Relaxed structures: Cr3Ge

In Cr3Ge, one Ge atom in 8 was replaced by Cd or Pt. All runs used one cell of 32 atoms, in which the atoms and the lattice relaxed.

Cr3Ge (Pm-3n), relaxed in r2SCAN+SOC (our DFT code):
{"group": "Pm-3n", "cell": {"a": 4.546}, "sites": [["Cr", "6c", 0, 0.5, 0.25], ["Ge", "2a", 0, 0, 0]]}

Cr3Ge (Pm-3n), relaxed in TM (VASP):
{"group": "Pm-3n", "cell": {"a": 4.531}, "sites": [["Cr", "6c", 0, 0.5, 0.25], ["Ge", "2a", 0, 0, 0]]}

Cr3Ge (Pm-3n), relaxed in HSE03 (our DFT code):
{"group": "Pm-3n", "cell": {"a": 4.519}, "sites": [["Cr", "6c", 0, 0.5, 0.25], ["Ge", "2a", 0, 0, 0]]}

Cd substituting for Ge in Cr3Ge (Pm-3n), 1 in 8, relaxed in r2SCAN (our DFT code):
{"group": "Im-3", "cell": {"a": 9.139}, "sites": [["Cd", "2a", 0, 0, 0], ["Cr", "24g", 0, 0.2504, 0.3736], ["Cr", "24g", 0, 0.2562, 0.1288], ["Ge", "6b", 0, 0, 0.5], ["Ge", "8c", 0.25, 0.25, 0.25]]}

Cd substituting for Ge in Cr3Ge (Pm-3n), 1 in 8, relaxed in PBEsol (our DFT code):
{"group": "Im-3", "cell": {"a": 9.102}, "sites": [["Cd", "2a", 0, 0, 0], ["Cr", "24g", 0, 0.2503, 0.3736], ["Cr", "24g", 0, 0.2561, 0.1287], ["Ge", "6b", 0, 0, 0.5], ["Ge", "8c", 0.25, 0.25, 0.25]]}

Cd substituting for Ge in Cr3Ge (Pm-3n), 1 in 8, relaxed in r2SCAN+SOC (our DFT code):
{"group": "Im-3", "cell": {"a": 9.139}, "sites": [["Cd", "2a", 0, 0, 0], ["Cr", "24g", 0, 0.2504, 0.3737], ["Cr", "24g", 0, 0.2562, 0.1288], ["Ge", "6b", 0, 0, 0.5], ["Ge", "8c", 0.25, 0.25, 0.25]]}

Cd substituting for Ge in Cr3Ge (Pm-3n), 1 in 8, relaxed in TM (VASP):
{"group": "Im-3", "cell": {"a": 9.108}, "sites": [["Cd", "2a", 0, 0, 0], ["Cr", "24g", 0, 0.2503, 0.3735], ["Cr", "24g", 0, 0.2563, 0.129], ["Ge", "6b", 0, 0, 0.5], ["Ge", "8c", 0.25, 0.25, 0.25]]}

Cd substituting for Ge in Cr3Ge (Pm-3n), 1 in 8, relaxed in HSE06 (our DFT code):
{"group": "Im-3", "cell": {"a": 9.076}, "sites": [["Cd", "2a", 0, 0, 0], ["Cr", "24g", 0, 0.2507, 0.3736], ["Cr", "24g", 0, 0.2562, 0.1294], ["Ge", "6b", 0, 0, 0.5], ["Ge", "8c", 0.25, 0.25, 0.25]]}

Cd substituting for Ge in Cr3Ge (Pm-3n), 1 in 8, relaxed in HSE03 (our DFT code):
{"group": "Im-3", "cell": {"a": 9.085}, "sites": [["Cd", "2a", 0, 0, 0], ["Cr", "24g", 0, 0.2506, 0.3736], ["Cr", "24g", 0, 0.2563, 0.1294], ["Ge", "6b", 0, 0, 0.5], ["Ge", "8c", 0.25, 0.25, 0.25]]}

Pt substituting for Ge in Cr3Ge (Pm-3n), 1 in 8, relaxed in r2SCAN (our DFT code):
{"group": "Im-3", "cell": {"a": 9.119}, "sites": [["Cr", "24g", 0, 0.2504, 0.3733], ["Cr", "24g", 0, 0.2524, 0.1291], ["Ge", "6b", 0, 0, 0.5], ["Ge", "8c", 0.25, 0.25, 0.25], ["Pt", "2a", 0, 0, 0]]}

Pt substituting for Ge in Cr3Ge (Pm-3n), 1 in 8, relaxed in PBEsol (our DFT code):
{"group": "Im-3", "cell": {"a": 9.083}, "sites": [["Cr", "24g", 0, 0.2501, 0.3736], ["Cr", "24g", 0, 0.2522, 0.1287], ["Ge", "6b", 0, 0, 0.5], ["Ge", "8c", 0.25, 0.25, 0.25], ["Pt", "2a", 0, 0, 0]]}

Pt substituting for Ge in Cr3Ge (Pm-3n), 1 in 8, relaxed in r2SCAN+SOC (our DFT code):
{"group": "Im-3", "cell": {"a": 9.119}, "sites": [["Cr", "24g", 0, 0.2504, 0.3734], ["Cr", "24g", 0, 0.2523, 0.1291], ["Ge", "6b", 0, 0, 0.5], ["Ge", "8c", 0.25, 0.25, 0.25], ["Pt", "2a", 0, 0, 0]]}

Pt substituting for Ge in Cr3Ge (Pm-3n), 1 in 8, relaxed in TM (VASP):
{"group": "Im-3", "cell": {"a": 9.086}, "sites": [["Cr", "24g", 0, 0.2503, 0.3735], ["Cr", "24g", 0, 0.252, 0.1289], ["Ge", "6b", 0, 0, 0.5], ["Ge", "8c", 0.25, 0.25, 0.25], ["Pt", "2a", 0, 0, 0]]}

Pt substituting for Ge in Cr3Ge (Pm-3n), 1 in 8, relaxed in HSE06 (our DFT code):
{"group": "Im-3", "cell": {"a": 9.059}, "sites": [["Cr", "24g", 0, 0.2521, 0.3726], ["Cr", "24g", 0, 0.2526, 0.1318], ["Ge", "6b", 0, 0, 0.5], ["Ge", "8c", 0.25, 0.25, 0.25], ["Pt", "2a", 0, 0, 0]]}

Pt substituting for Ge in Cr3Ge (Pm-3n), 1 in 8, relaxed in HSE03 (our DFT code):
{"group": "Im-3", "cell": {"a": 9.066}, "sites": [["Cr", "24g", 0, 0.2516, 0.3727], ["Cr", "24g", 0, 0.2525, 0.1312], ["Ge", "6b", 0, 0, 0.5], ["Ge", "8c", 0.25, 0.25, 0.25], ["Pt", "2a", 0, 0, 0]]}
